Relaxed structures: PdAg2

Films of PdAg2 with (001) faces were cut to different thicknesses. Each has the bulk's composition, and bare surfaces. Indices refer to the conventional cell of the ordered crystal (Immm). On the cubic axes of the simpler crystal in which Pd and Ag aren't told apart, (001) is of the type {110}. The in-plane lattice was held at the bulk's, and all atoms relaxed.

The (001) surface of PdAg2 (Immm), 4.3 Å film, relaxed in PBE (GPAW):
3
Lattice="4.0307 0 0 0 2.9029 0 0 0 15.8519" pbc="T T F"
Ag 0 0 6.529
Pd 2.015 1.451 7.926
Ag 0 0 9.323

The (001) surface of PdAg2 (Immm), 8.6 Å film, relaxed in PBE (GPAW):
6
Lattice="4.0307 0 0 0 2.9029 0 0 0 20.1719" pbc="T T F"
Ag 0 0 6.545
Pd 2.015 1.451 7.911
Ag 0 0 9.355
Ag 2.015 1.451 10.817
Pd 0 0 12.26
Ag 2.015 1.451 13.627

The (001) surface of PdAg2 (Immm), 13.0 Å film, relaxed in PBE (GPAW):
9
Lattice="4.0307 0 0 0 2.9029 0 0 0 24.4918" pbc="T T F"
Ag 0 0 6.545
Pd 2.015 1.451 7.901
Ag 0 0 9.359
Ag 2.015 1.451 10.821
Pd 0 0 12.246
Ag 2.015 1.451 13.671
Ag 0 0 15.133
Pd 2.015 1.451 16.591
Ag 0 0 17.947

The (001) surface of PdAg2 (Immm), 17.3 Å film, relaxed in PBE (GPAW):
12
Lattice="4.0307 0 0 0 2.9029 0 0 0 28.8117" pbc="T T F"
Ag 0 0 6.536
Pd 2.015 1.451 7.898
Ag 0 0 9.351
Ag 2.015 1.451 10.819
Pd 0 0 12.241
Ag 2.015 1.451 13.675
Ag 0 0 15.137
Pd 2.015 1.451 16.571
Ag 0 0 17.992
Ag 2.015 1.451 19.461
Pd 0 0 20.914
Ag 2.015 1.451 22.276
